Trigonal BaLaBiZrO6 from first principles

This crystal was built from SrBi2ZrO6 (R3) by replacing 50% of the Bi by La in an ordered pattern, then replacing Sr by Ba.

HSE06: hybrid DFT (VASP), gave the structure
r2SCAN: meta-GGA DFT (VASP), relaxed for itself
SevenNet-0: machine-learned potential, relaxed for itself

Computing times, on virtual CPUs of a shared Intel Xeon server
Method | k-points | One run
HSE06 (VASP) | 2×2×2 | 8 min on 2 CPUs
r2SCAN (VASP) | 5×5×5 | 3.3 min on 2 CPUs
r2SCANh (VASP) | 3×3×3 | 3.3 min on 12 CPUs
HSE06+BSE (VASP) | 5×5×5 | 17 min on 16 CPUs
SevenNet-0 | n/a | under 1 s on 1 CPU
One run is the wall time to compute the 10-atom cell from scratch, at fixed geometry with those k-points, plus any analysis of its bands, orbitals and charges, which differs between methods. Semilocal runs correct the energies, forces and stresses of HSE06 (VASP) for a coarse k-mesh, and a single run's time leaves them out. The time of a method with +BSE in its name includes its semilocal bands and screening, but not the run whose gap it borrows.

Spin-orbit coupling is left out of the properties listed below, though the crystal holds Bi. Optical values are for the mean permittivity over polarisations, from direct transitions, broadened by 0.1 eV or more, and lack excitons, local fields and phonons. They have a k-mesh of their own (8×8×8), which can leave them a few per cent off. For HSE06 they come from its own bands, often on a coarser mesh. The onset of absorption is not the band gap. In tests on known crystals, it was typically 23% too low in PBEsol and 8% too low in r2SCAN, but 9% too high with the hybrid HSE06. In tests on transparent crystals, the index at 589 nm was typically 11% too high in PBEsol and 6% too high in r2SCAN, and 3 or 4% off with the hybrid HSE06. The HSE06 k-mesh is coarse, which can put its gap about 0.1 eV off.

data_BaLaBiZrO6
_symmetry_space_group_name_H-M 'R3'
_symmetry_Int_Tables_number 146
_cell_length_a 6.142
_cell_length_b 6.142
_cell_length_c 15.356
_cell_angle_alpha 90
_cell_angle_beta 90
_cell_angle_gamma 120
loop_
_atom_site_label
_atom_site_fract_x
_atom_site_fract_y
_atom_site_fract_z
O1 0.0642 0.341 0.1214
O2 0.2945 0.3953 0.2823
Ba1 0 0 0.9906
Zr1 0 0 0.5087
La1 0 0 0.2215
Bi1 0 0 0.7162

Ba has 6 O at 2.58 to 2.78 Å; La has 6 O at 2.38 to 2.47 Å; Zr has 6 O at 2.03 to 2.27 Å.

Property | HSE06 | r2SCAN | SevenNet-0
Band gap (eV) | 4.46 | 3.66 | n/a
Formation energy (eV/atom) | −2.824 | −2.979 | −2.733
Volume per atom (Å³) | 16.72 | 16.70 | 17.32
Onset of strong absorption (10 per μm), in eV | 5.07 | 4.23 | n/a
Reflectance at 589 nm (%) | 11.9 | 14.5 | n/a
Refractive index at 589 nm | 2.05 | 2.23 | n/a

In HSE06 the gap is indirect; the valence edge is mainly O p; the conduction edge is mainly Bi p and Zr d.

At 0 K, SevenNet-0 finds no imaginary vibration in a supercell of 80 atoms.